Trigonal Ta2CB from first principles

Ta2CB was built from Ta2CN (P-3m1; itself made from TaN by substitution) by replacing N by B.

How was it computed?
The geometry is from PBEsol (420 eV cutoff) under symmetry constraints. Values from the hybrid HSE06 follow a separate relaxation.

Computing times, on virtual CPUs of a shared AMD EPYC server
Method | k-points | One run
PBEsol | 14×14×3 | 18 s on 1 CPU
r2SCAN | 14×14×3 | 39 s on 1 CPU
HSE06 | 11×11×3 | 37 s on 4 CPUs
HSEsol+SOC | 11×11×3 | 82 s on 12 CPUs
One run is the wall time to compute the 8-atom cell from scratch, at fixed geometry with those k-points, plus any analysis of its bands, orbitals and charges, which differs between methods.

The formation energy's elemental references include diamond-cubic C. The resistivity is only the part that phonons cause in a perfect, ordered crystal, by the Boltzmann equation with harmonic phonons and no thermal expansion. In tests, half of 74 compounds measured 1.1 to 2 times r2SCAN's value, or 1.2 to 2.1 times PBEsol's, in part from their defects. A quarter measured more, carbides often several times as much, and a few about a third less than was computed. Spin-orbit coupling is left out, and can matter with Ta: in tests with Ta, W, Re, Ir and Pt, leaving it out put the resistivity 4 to 36% low. With a mean free path under about 3 nm a real metal's resistivity begins to saturate. That is left out, and may be why PBEsol puts titanium's and vanadium's about 25% high. Vanadium's is 60% high in r2SCAN, which makes its coupling too strong. The mean over directions is the inverse of the mean conductivity, and is near a polycrystal's value. HSE06 tends to make a metal's bands too wide and its moments too large, so a GGA is often nearer to measurement.

Where are the atoms?
The crystal is trigonal (P-3m1). Its primitive cell in POSCAR format:
Ta2CB
1.0
3.1491 0 0
-1.5746 2.7272 0
0 0 11.3175
C B Ta
2 2 4
Direct
0.6667 0.3333 0.622
0.3333 0.6667 0.378
0.6667 0.3333 0.1277
0.3333 0.6667 0.8723
0 0 0.7423
0 0 0
0 0 0.2577
0 0 0.5

What is known of its stability?
At 0 K, PBEsol finds no imaginary vibration in a supercell of 400 atoms.

What does the calculation predict?
Formation energy (eV/atom): PBEsol gives −0.182, HSE06 gives −0.245
Volume per atom (Å³): PBEsol gives 12.15, HSE06 gives 12.27
Resistivity from phonons at 300 K (mean over directions), in μΩ cm: PBEsol gives 69.0
Bulk modulus (GPa): PBEsol gives 271

It has no band gap in PBEsol, and the states at the Fermi level are mainly Ta d. It has none in HSE06 or HSEsol+SOC either.